Relaxed structures: Li2CaGeO4

Biaxial strain was applied to Li2CaGeO4 in the (001) plane. Positive strain is tensile. The atoms and the rest of the lattice relaxed, so that the only stress is the imposed one.

Li2CaGeO4 (I-42m), -0.5% biaxial strain in the (001) plane, relaxed in PBEsol (VASP):
{"group": "I-42m", "cell": {"a": 5.1, "c": 6.613}, "sites": [["Ca", "2b", 0, 0, 0.5], ["Ge", "2a", 0, 0, 0], ["Li", "4d", 0, 0.5, 0.25], ["O", "8i", 0.204, 0.204, 0.8511]]}

Li2CaGeO4 (I-42m), -1% biaxial strain in the (001) plane, relaxed in PBEsol (VASP):
{"group": "I-42m", "cell": {"a": 5.075, "c": 6.672}, "sites": [["Ca", "2b", 0, 0, 0.5], ["Ge", "2a", 0, 0, 0], ["Li", "4d", 0, 0.5, 0.25], ["O", "8i", 0.2047, 0.2047, 0.8522]]}

Li2CaGeO4 (I-42m), -1.5% biaxial strain in the (001) plane, relaxed in PBEsol (VASP):
{"group": "I-42m", "cell": {"a": 5.049, "c": 6.734}, "sites": [["Ca", "2b", 0, 0, 0.5], ["Ge", "2a", 0, 0, 0], ["Li", "4d", 0, 0.5, 0.25], ["O", "8i", 0.2054, 0.2054, 0.8533]]}

Li2CaGeO4 (I-42m), -1.5% biaxial strain in the (001) plane, other dimensions held, relaxed in PBEsol (VASP):
{"group": "I-42m", "cell": {"a": 5.049, "c": 6.562}, "sites": [["Ca", "2b", 0, 0, 0.5], ["Ge", "2a", 0, 0, 0], ["Li", "4d", 0, 0.5, 0.25], ["O", "8i", 0.205, 0.205, 0.8498]]}
